Relaxed structures: HfTi2V2N5

Films of HfTi2V2N5 with (001) faces were cut to different thicknesses. Each has the bulk's composition, and bare surfaces. Indices refer to the conventional cell of the ordered crystal (Immm). The in-plane lattice was held at the bulk's, and all atoms relaxed.

The (001) surface of HfTi2V2N5 (Immm), 7.5 Å film, relaxed in PBEsol (Quantum ESPRESSO):
10
Lattice="4.2318 0 0 0 2.9846 0 0 0 19.0381" pbc="T T F"
N 0 1.492 6.496
Ti 2.116 1.492 6.654
V 0 0 7.766
N 2.116 0 7.928
N 0 1.492 9.519
Hf 2.116 1.492 9.519
N 2.116 0 11.11
V 0 0 11.272
Ti 2.116 1.492 12.384
N 0 1.492 12.542

The (001) surface of HfTi2V2N5 (Immm), 15.0 Å film, relaxed in PBEsol (Quantum ESPRESSO):
20
Lattice="4.2318 0 0 0 2.9846 0 0 0 26.5212" pbc="T T F"
N 0 1.492 6.486
Ti 2.116 1.492 6.642
V 0 0 7.745
N 2.116 0 7.924
N 0 1.492 9.51
Hf 2.116 1.492 9.512
V 0 0 11.107
N 2.116 0 11.091
N 0 1.492 12.517
Ti 2.116 1.492 12.539
Ti 0 0 13.982
N 2.116 0 14.005
N 0 1.492 15.43
V 2.116 1.492 15.415
Hf 0 0 17.009
N 2.116 0 17.012
N 0 1.492 18.597
V 2.116 1.492 18.776
Ti 0 0 19.879
N 2.116 0 20.036

The (001) surface of HfTi2V2N5 (Immm), 22.4 Å film, relaxed in PBEsol (Quantum ESPRESSO):
30
Lattice="4.2318 0 0 0 2.9846 0 0 0 34.0043" pbc="T T F"
N 0 1.492 6.484
Ti 2.116 1.492 6.639
V 0 0 7.746
N 2.116 0 7.921
N 0 1.492 9.508
Hf 2.116 1.492 9.509
V 0 0 11.106
N 2.116 0 11.088
N 0 1.492 12.512
Ti 2.116 1.492 12.533
Ti 0 0 13.976
N 2.116 0 14.005
N 0 1.492 15.429
V 2.116 1.492 15.412
Hf 0 0 17.002
N 2.116 0 17.002
N 0 1.492 18.576
V 2.116 1.492 18.593
Ti 0 0 20.028
N 2.116 0 20
N 0 1.492 21.493
Ti 2.116 1.492 21.471
V 0 0 22.899
N 2.116 0 22.917
N 0 1.492 24.496
Hf 2.116 1.492 24.495
N 2.116 0 26.084
V 0 0 26.259
Ti 2.116 1.492 27.365
N 0 1.492 27.521
